Crystal record: TaFeSb (F-43m)

This crystal was modelled from VFeSb (F-43m) by replacing V by Ta.

How was it computed?
The geometry is from PBEsol (VASP, 500 eV cutoff) under symmetry constraints. Single-point runs followed with G0W0@PBE (VASP).

Computing times, on virtual CPUs of a shared server
Method | k-points | One run
PBEsol (VASP) | 8×8×8 | 24 s on 1 CPU
r2SCAN (VASP) | 8×8×8 | 3.1 min on 1 CPU
G0W0@PBE (VASP) | 4×4×4 | 25 min on 1 CPU
One run is the wall time to compute the 3-atom cell from scratch, at fixed geometry with those k-points, plus any analysis of its bands, orbitals and charges, which differs between methods.

The G0W0@PBE gap is rough, as its k-mesh is coarse. The properties listed below are for a state with no moment on Fe. A static permittivity above about 25 can be sensitive to the pseudopotential for Ta. Programs then differ by 10 to 40%, and two that agree can share an error.

Where are the atoms?
data_TaFeSb
_symmetry_space_group_name_H-M 'F-43m'
_symmetry_Int_Tables_number 216
_cell_length_a 5.888
_cell_length_b 5.888
_cell_length_c 5.888
_cell_angle_alpha 90
_cell_angle_beta 90
_cell_angle_gamma 90
loop_
_atom_site_label
_atom_site_fract_x
_atom_site_fract_y
_atom_site_fract_z
Ta1 0 0 0
Fe1 0.25 0.25 0.25
Sb1 0 0 0.5

What does the calculation predict?
Property | Method and value
Band gap (eV) | PBEsol gives 0.86, G0W0@PBE gives 0.58
Formation energy (eV/atom) | PBEsol gives −0.360
Volume per atom (Å³) | PBEsol gives 17.01
Mean static permittivity | PBEsol gives 35.6

In PBEsol the gap is indirect; the valence edge is mainly Fe d; the conduction edge is mainly Ta d. r2SCAN in the program VASP disagrees on the formation energy, giving −0.195 eV/atom. The machine-learned potential MACE-MPA-0+D3(BJ) disagrees on the formation energy, giving −0.238 eV/atom.

What has been measured?
The measured lattice constant a is 5.938 Å (quoted by Tian et al., 2020), while PBEsol gives 5.888 Å. The measured volume per atom is 17.45 Å³ (quoted by Tian et al., 2020), while PBEsol gives 17.01 Å³. The measured band gap is 0.53 eV (Zhu et al., 2019), while G0W0@PBE gives 0.58 eV.

What is known of its stability?
At 0 K, PBEsol finds no imaginary vibration at the zone centre.